Relaxed structures: LiAg

In LiAg, a fraction x of the Li atoms was replaced by Ca. Every composition used one cell of 6 atoms with 3 of these sites, and the atoms and the lattice relaxed.

LiAg (started in R-3m), relaxed in r2SCAN (our DFT code):
{"group": "Pm-3m", "cell": {"a": 3.144}, "sites": [["Ag", "1a", 0, 0, 0], ["Li", "1b", 0.5, 0.5, 0.5]]}

Li2CaAg3 (P-3m1), relaxed in r2SCAN (our DFT code):
{"group": "P-3m1", "cell": {"a": 4.559, "c": 6.549}, "sites": [["Ag", "1a", 0, 0, 0], ["Ag", "2d", "1/3", "2/3", 0.7754], ["Ca", "1b", 0, 0, 0.5], ["Li", "2d", "1/3", "2/3", 0.1729]]}

Li2CaAg3 (P-3m1), relaxed in LDA (SIESTA):
{"group": "P-3m1", "cell": {"a": 4.448, "c": 6.294}, "sites": [["Ag", "1a", 0, 0, 0], ["Ag", "2d", "1/3", "2/3", 0.7838], ["Ca", "1b", 0, 0, 0.5], ["Li", "2d", "1/3", "2/3", 0.1848]]}

LiCa2Ag3 (P-3m1), unstable to distortion according to a learned potential, relaxed in r2SCAN (our DFT code):
{"group": "P-3m1", "cell": {"a": 5.066, "c": 6.175}, "sites": [["Ag", "1b", 0, 0, 0.5], ["Ag", "2d", "1/3", "2/3", 0.1787], ["Ca", "2d", "1/3", "2/3", 0.6898], ["Li", "1a", 0, 0, 0]]}

LiCa2Ag3 (P-3m1), unstable to distortion according to a learned potential, relaxed in LDA (SIESTA):
{"group": "P-3m1", "cell": {"a": 4.896, "c": 5.988}, "sites": [["Ag", "1b", 0, 0, 0.5], ["Ag", "2d", "1/3", "2/3", 0.1701], ["Ca", "2d", "1/3", "2/3", 0.6845], ["Li", "1a", 0, 0, 0]]}

CaAg (R-3m), relaxed in PBE (our DFT code):
{"group": "R-3m", "cell": {"a": 5.265, "c": 6.439}, "sites": [["Ag", "3a", 0, 0, 0], ["Ca", "3b", 0, 0, 0.5]]}

CaAg (R-3m), relaxed in r2SCAN (our DFT code):
{"group": "R-3m", "cell": {"a": 5.218, "c": 6.37}, "sites": [["Ag", "3a", 0, 0, 0], ["Ca", "3b", 0, 0, 0.5]]}

CaAg (R-3m), relaxed in LDA (SIESTA):
{"group": "R-3m", "cell": {"a": 5.055, "c": 6.173}, "sites": [["Ag", "3a", 0, 0, 0], ["Ca", "3b", 0, 0, 0.5]]}
